Relaxed structures: Na2TaNbO6

Films of Na2TaNbO6 with (11-20) faces were cut to different thicknesses. Each has the bulk's composition, and bare surfaces. The in-plane lattice was held at the bulk's, and all atoms relaxed.

The (11-20) surface of Na2TaNbO6 (R-3), 5.5 Å film, relaxed in PBEsol (Quantum ESPRESSO):
20
Lattice="7.7991 0.0001 0 -0.0477 5.5314 0 0 0 18.156" pbc="T T F"
O 7.512 1.28 6.745
O 3.609 4.286 6.77
Na 1.877 0.189 7.066
Na 5.703 5.343 7.071
O 1.867 2.426 7.911
O 5.759 3.088 7.93
Nb 7.608 2.493 8.053
Ta 3.706 3.035 8.079
O 4.158 1.08 8.411
O 0.247 4.464 8.381
O 7.517 1.685 9.745
O 3.581 3.834 9.775
Nb 4.067 0.273 10.103
Ta 0.122 5.262 10.077
O 2.008 0.34 10.245
O 5.868 5.21 10.226
Na 1.999 2.577 11.09
Na 5.924 2.954 11.085
O 4.162 1.486 11.411
O 0.219 4.012 11.387

The (11-20) surface of Na2TaNbO6 (R-3), 8.2 Å film, relaxed in PBEsol (Quantum ESPRESSO):
30
Lattice="7.7991 0.0001 0 -0.0477 5.5314 0 0 0 20.9049" pbc="T T F"
O 7.542 1.268 6.667
O 3.703 4.305 6.688
Na 1.908 0.073 7.401
Na 5.725 5.447 7.46
O 1.883 2.519 7.676
O 5.773 2.973 7.811
Nb 7.712 2.585 7.852
Ta 3.794 2.94 7.872
O 3.966 1.01 8.738
O 0.115 4.528 8.734
O 7.644 1.729 9.5
O 3.622 3.803 9.506
Na 5.841 2.896 10.407
O 5.797 5.289 10.382
Ta 0 0 10.452
Nb 3.9 0 10.452
O 1.954 0.243 10.523
Na 1.91 2.635 10.498
O 4.129 1.729 11.399
O 0.107 3.803 11.405
O 7.637 1.003 12.171
O 3.786 4.521 12.167
Ta 3.957 2.592 13.033
O 1.978 2.559 13.094
Nb 0.039 2.946 13.053
O 5.869 3.013 13.229
Na 2.027 0.084 13.445
Na 5.843 5.459 13.504
O 4.048 1.227 14.217
O 0.21 4.264 14.238

The (11-20) surface of Na2TaNbO6 (R-3), 11.0 Å film, relaxed in PBEsol (Quantum ESPRESSO):
40
Lattice="7.7991 0.0001 0 -0.0477 5.5314 0 0 0 23.6538" pbc="T T F"
O 7.569 1.178 6.648
O 3.662 4.42 6.691
Na 1.839 0.099 7.269
Na 5.69 5.453 7.296
O 1.87 2.529 7.67
O 5.749 2.972 7.694
Nb 7.66 2.495 7.85
Ta 3.754 3.05 7.872
O 4.01 1.109 8.738
O 0.097 4.453 8.689
O 7.572 1.635 9.468
O 3.631 3.899 9.5
Nb 3.929 0.218 10.406
Ta -0.018 5.329 10.381
O 1.933 0.241 10.505
O 5.786 5.306 10.473
Na 1.904 2.673 10.607
Na 5.801 2.871 10.587
O 4.029 1.71 11.549
O 0.087 3.816 11.511
O 7.646 1.056 12.104
O 3.741 4.482 12.142
Na 1.972 0.093 13.047
O 1.943 2.524 13.148
Na 5.826 5.426 13.067
Nb 7.746 2.548 13.248
O 5.842 2.991 13.181
Ta 3.846 2.968 13.273
O 4.103 1.131 14.186
O 0.197 4.398 14.154
O 7.665 1.657 14.915
O 3.731 3.844 14.965
Nb 4.014 0.271 15.804
Ta 0.074 5.247 15.782
O 2.006 0.237 15.983
O 5.878 5.325 15.96
Na 2.036 2.666 16.385
Na 5.937 2.844 16.357
O 4.106 1.588 17.006
O 0.166 3.877 16.962
